Crystal record: AlGa3C2O2 (Pm)

AlGa3C2O2 was built from Ga2CS (R3m; itself made from GaP by substitution) by replacing S by O, then replacing 25% of the Ga by Al in an ordered pattern.

The geometry is from PBE+D3(BJ) (VASP, 520 eV cutoff) under symmetry constraints.

Computing times, on virtual CPUs of a shared server
Method | k-points | One run
PBE+D3(BJ) (VASP) | 11×7×7 | 3.3 min on 2 CPUs
r2SCAN+D3(BJ) (VASP) | 11×7×7 | 4 min on 8 CPUs
One run is the wall time to compute the 8-atom cell from scratch, at fixed geometry with those k-points, plus any analysis of its bands, orbitals and charges, which differs between methods.

The density of states is a broadened average over interpolated bands, and can be 20% or more from the value at the Fermi level itself. The formation energy's elemental references include diamond-cubic C.

The crystal is monoclinic (Pm). Its primitive cell in extended XYZ format, in Å:
8
Lattice="1.6314 2.8257 0 -1.6677 0.9629 5.26 4.9675 -2.868 -0.015" pbc="T T T"
C 1.638 0.938 3.265
C 3.303 -1.907 3.206
O 1.778 -1.026 0.574
O 4.853 -0.918 0.614
Al 1.633 0.941 5.206
Ga 3.256 -1.88 5.128
Ga 0.008 1.879 2.809
Ga 1.642 -0.948 2.8

Property | PBE+D3(BJ)
Formation energy (eV/atom) | −0.673
Volume per atom (Å³) | 12.29
Density of states within 0.4 eV of E_F (states/eV per atom) | 0.11

It has no band gap in PBE+D3(BJ).

Its PBE+D3(BJ) energy of mixing from Ga2CO and Al2CO in the R3m structure is −32 meV/atom.